TiSnS3Se (Pm)

The starting structure is that of SnS2 (P-3m1), with 1/4 of the S replaced by Se and 1/2 of the Sn replaced by Ti in one ordered arrangement.

Method
PBE+D3(BJ): plane-wave DFT (VASP), gave the structure
r2SCAN+rVV10: meta-GGA DFT (VASP), relaxed for itself

Computing times, on virtual CPUs of a shared server
Method | k-points | One run
PBE+D3(BJ) (VASP) | 7×11×6 | 2.3 min on 1 CPU
r2SCAN+rVV10 (VASP) | 7×11×6 | 1.8 min on 16 CPUs
One run is the wall time to compute the 6-atom cell from scratch, at fixed geometry with those k-points, plus any analysis of its bands, orbitals and charges, which differs between methods.

The density of states is a broadened average over interpolated bands, and can be 20% or more from the value at the Fermi level itself. The formation energy's elemental references include the S8 molecule.

Structure
Monoclinic, Pm (No. 6), with a = 5.655 Å, b = 3.542 Å, c = 6.362 Å, β = 91.0°
S 1b (0.758, 1/2, 0.849), 1b (0.247, 1/2, 0.159), 1a (0.261, 0, 0.684)
Ti 1a (0.013, 0, 0.993)
Se 1a (0.722, 0, 0.310)
Sn 1b (0.000, 1/2, 0.506)

Properties
Property | Method and value
Formation energy (eV/atom) | PBE+D3(BJ) gives −0.834, r2SCAN+rVV10 gives −0.961
Volume per atom (Å³) | PBE+D3(BJ) gives 21.23, r2SCAN+rVV10 gives 22.20
Density of states at E_F (states/eV per atom) | PBE+D3(BJ) gives 0.23, r2SCAN+rVV10 gives 0.13

It has no band gap in PBE+D3(BJ), and the states at the Fermi level are mainly S p, Se p and Ti d.